Crystal record: Ti4ZnCoN2 (Amm2)

Ti4ZnCoN2 was built from Ti2ZnN (Cmcm) by replacing 50% of the Zn by Co in an ordered pattern.

r2SCAN: meta-GGA DFT (our DFT code), gave the structure
HSE06: hybrid DFT (our DFT code), relaxed for itself
RPA@r2SCAN: random-phase approximation (VASP), at the r2SCAN geometry
SevenNet-l3i5: machine-learned potential, relaxed for itself

Computing times, on virtual CPUs of a shared AMD EPYC server
Method | k-points | One run
r2SCAN (our DFT code) | 13×9×13 | 2.9 min on 1 CPU
r2SCAN (VASP) | 13×9×13 | not given
OFR2 (VASP) | 13×9×13 | not given
r2SCAN (our DFT code, second run) | 13×9×13 | 1.7 min on 1 CPU
HSE06 (our DFT code) | 11×7×11 | 49 s on 12 CPUs
HISS (our DFT code) | 11×7×11 | 60 s on 12 CPUs
RPA@r2SCAN (VASP) | n/a | not given
SevenNet-l3i5 | n/a | under 1 s on 1 CPU
PBEsol+DMFT (w2dynamics) | 12×8×12 | not given
One run is the wall time to compute the 8-atom cell from scratch, at fixed geometry with those k-points, plus any analysis of its bands, orbitals and charges, which differs between methods. The RPA's time for a cell covers about twenty starts of its program, on the primitive cell and several k-meshes, which count as one run. DMFT's k-points and times are for primitive cells, which can have fewer atoms, and one run covers its bands and all the iterations of its loop.

The properties listed below are for a state with no moment on Co. The RPA's numerical error is about 5 meV per atom in a crystal with a clear gap and 15 in one without, or at times three times that, so it doesn't resolve smaller differences. Its formation energies count from magnetic elements whose own energies can be 0.1 to 0.2 eV per atom off. HSE06 tends to make a metal's bands too wide and its moments too large, so a GGA is often nearer to measurement. The density of states is a broadened average over interpolated bands, and can be 20% or more from the value at the Fermi level itself.

The crystal is orthorhombic (Amm2). Its primitive cell in POSCAR format:
Ti4ZnCoN2
1.0
2.9434 0 0
0 0 4.1637
1.4717 -7.8042 0
N Ti Co Zn
2 4 1 1
Direct
0.6973 0.75 0.6054
0.3012 0.25 0.3976
0.1029 0.75 0.7942
0.8955 0.25 0.2091
0.2932 0.75 0.4135
0.7119 0.25 0.5762
0.4577 0.75 0.0847
0.5404 0.25 0.9192

At 0 K, r2SCAN finds it unstable, with imaginary vibration at the zone centre (down to 48i cm⁻¹).

Property | Method and value
Formation energy (eV/atom) | r2SCAN gives −1.102, HSE06 gives −0.993, RPA@r2SCAN gives −1.011, SevenNet-l3i5 gives −1.044
Volume per atom (Å³) | r2SCAN gives 11.96, HSE06 gives 11.85, SevenNet-l3i5 gives 12.06
Density of states within 0.4 eV of E_F (states/eV per atom) | r2SCAN gives 0.59, HSE06 gives 0.41

It has no band gap in r2SCAN, and the states at the Fermi level are mainly Ti d and Co d. It has none in HSE06 or HISS either. Dynamical mean-field theory (PBEsol+DMFT in w2dynamics; U = 8.1 eV and J = 0.88 eV on Co d; U = 4.6 eV and J = 0.57 eV on Ti d; a static U of 6 eV on N p) describes the paramagnet at 600 K. Such results depend on U and J, and some true Mott insulators stay metals. The paramagnet is a Fermi liquid. It has a mass enhancement of 1.3 and no large unscreened d moment.